Relaxed structures: SrPbTi2O6

The amount of N in SrPbTi2O6 was varied, by putting it in place of one O atom (site 2 of 4) in cells of 20 and 10 atoms. In each cell the atoms and the lattice relaxed.

SrPbTi2O6 (Pmm2), relaxed in r2SCAN (VASP):
{"group": "Pmm2", "cell": {"a": 3.91, "b": 7.833, "c": 4.023}, "sites": [["O", "1c", 0.5, 0, 0.4784], ["O", "1d", 0.5, 0.5, 0.4963], ["O", "2g", 0, 0.2466, 0.4877], ["O", "2h", 0.5, 0.2412, 0.9827], ["Pb", "1b", 0, 0.5, 0.8917], ["Sr", "1a", 0, 0, 0.9421], ["Ti", "2h", 0.5, 0.2473, 0.4353]]}

SrPbTi2O6 (Pmm2), relaxed in PBEsol (Quantum ESPRESSO):
{"group": "Pmm2", "cell": {"a": 3.886, "b": 7.784, "c": 3.984}, "sites": [["O", "1c", 0.5, 0, 0.4788], ["O", "1d", 0.5, 0.5, 0.4932], ["O", "2g", 0, 0.2456, 0.4865], ["O", "2h", 0.5, 0.2413, 0.98], ["Pb", "1b", 0, 0.5, 0.9013], ["Sr", "1a", 0, 0, 0.9403], ["Ti", "2h", 0.5, 0.2473, 0.4364]]}

N substituting for O (site 2 of 4) in SrPbTi2O6 (Pmm2), 8.33% N, spin-polarized, relaxed in r2SCAN (VASP):
20
Lattice="-0.0135 -3.9811 -3.9387 -0.0135 -3.9811 3.9387 -7.8938 -0.0203 0" pbc="T T T"
O -1.893 -4.061 -2.01
Ti -2.015 -2.229 -1.955
Ti -5.998 -2.258 -1.928
O -7.867 -6.095 -1.837
O -3.909 -2.019 -1.799
O -5.973 -4.095 -1.708
N -5.731 -6.323 0
O -2.028 -6.03 0
Pb -4.081 -4.422 0
Sr -0.142 -4.179 0
O -1.756 -2.106 0
O -6.01 -1.826 0
Pb -4.034 -0.382 0
Sr -0.071 -0.148 0
O -5.973 -4.095 1.708
O -7.867 -6.095 1.837
O -3.909 -2.019 1.799
Ti -5.998 -2.258 1.928
O -1.893 -4.061 2.01
Ti -2.015 -2.229 1.955

N substituting for O (site 2 of 4) in SrPbTi2O6 (Pmm2), 8.33% N, spin-polarized, relaxed in PBEsol (Quantum ESPRESSO):
20
Lattice="-0.0146 -3.9297 -3.9025 -0.0146 -3.9297 3.9025 -7.8653 -0.0224 0" pbc="T T T"
O -1.886 -4.023 -2
Ti -5.986 -2.218 -1.93
Ti -2.012 -2.19 -1.926
O -7.841 -6.03 -1.787
O -5.951 -4.06 -1.667
O -3.891 -1.993 -1.74
N -5.649 -6.3 0
O -2.044 -5.952 0
Pb -4.062 -4.334 0
Sr -0.135 -4.129 0
O -1.695 -2.108 0
O -6.011 -1.781 0
Pb -4.078 -0.32 0
Sr -0.089 -0.138 0
O -5.951 -4.06 1.667
O -3.891 -1.993 1.74
O -7.841 -6.03 1.787
Ti -5.986 -2.218 1.93
Ti -2.012 -2.19 1.926
O -1.886 -4.023 2

N substituting for O (site 2 of 4) in SrPbTi2O6 (Pmm2), 8.33% N, spin-polarized, relaxed in LDA+U (SIESTA) (doubtful):
20
Lattice="0.0042 -3.9032 -3.9073 0.0042 -3.9032 3.9073 -7.7915 0.0149 0" pbc="T T T"
O -1.895 -4.037 -2.001
Ti -5.864 -2.1 -1.939
Ti -1.938 -2.099 -1.937
O -7.78 -5.982 -1.732
O -5.883 -4.046 -1.715
O -3.881 -2.03 -1.696
N -5.579 -6.228 0
O -2.1 -5.963 0
Pb -3.954 -4.146 0
Sr -0.038 -4.048 0
O -1.662 -2.118 0
O -6.062 -1.861 0
Pb -3.925 -0.206 0
Sr -0.043 -0.112 0
O -7.78 -5.982 1.732
O -5.883 -4.046 1.715
O -3.881 -2.03 1.696
Ti -5.864 -2.1 1.939
Ti -1.938 -2.099 1.937
O -1.895 -4.037 2.001

N substituting for O (site 2 of 4) in SrPbTi2O6 (Pmm2), 16.7% N, relaxed in r2SCAN (VASP):
10
Lattice="0 0 -3.7805 -0.2045 -3.8113 0 -9.6089 -0.4815 0" pbc="T T T"
O -2.253 -3.845 -1.89
Ti -7.749 -2.639 -1.89
O -9.527 -2.545 -1.89
Ti -2.583 -1.924 -1.89
O -4.41 -1.765 -1.89
O -7.419 -0.752 -1.89
N -6.926 -2.679 0
O -2.17 -1.936 0
Pb -5.48 -0.894 0
Sr -0.424 -0.122 0

N substituting for O (site 2 of 4) in SrPbTi2O6 (Pmm2), 16.7% N, relaxed in PBEsol (Quantum ESPRESSO):
10
Lattice="0 0 -3.7641 -0.2453 -3.7927 0 -9.6165 -0.5816 0" pbc="T T T"
O -2.254 -3.807 -1.882
Ti -7.815 -2.747 -1.882
O -9.58 -2.635 -1.882
Ti -2.557 -1.888 -1.882
O -4.379 -1.731 -1.882
O -7.468 -0.87 -1.882
N -6.985 -2.8 0
O -2.156 -1.907 0
Pb -5.532 -1.021 0
Sr -0.43 -0.117 0
